Relaxed structures: CrP

Films of CrP were cut with (001) or (100) faces. Each has the bulk's composition, and bare surfaces. The in-plane lattice was held at the bulk's, and all atoms relaxed.

The (100) surface of CrP (Pnma), 8.0 Å film, spin-polarized, relaxed in PBE (GPAW) (doubtful):
12
Lattice="3.0673 0 0 0 5.9471 0 0 0 20.2784" pbc="T T F"
P 2.3 2.575 6.539
Cr 0.767 1.059 7.493
Cr 2.3 4.777 7.483
P 0.767 3.294 8.409
P 2.3 0.395 9.167
Cr 2.3 4.119 10.09
Cr 0.767 1.828 10.188
P 0.767 5.552 11.111
P 2.3 2.653 11.869
Cr 0.767 1.17 12.796
Cr 2.3 4.888 12.786
P 0.767 3.372 13.74
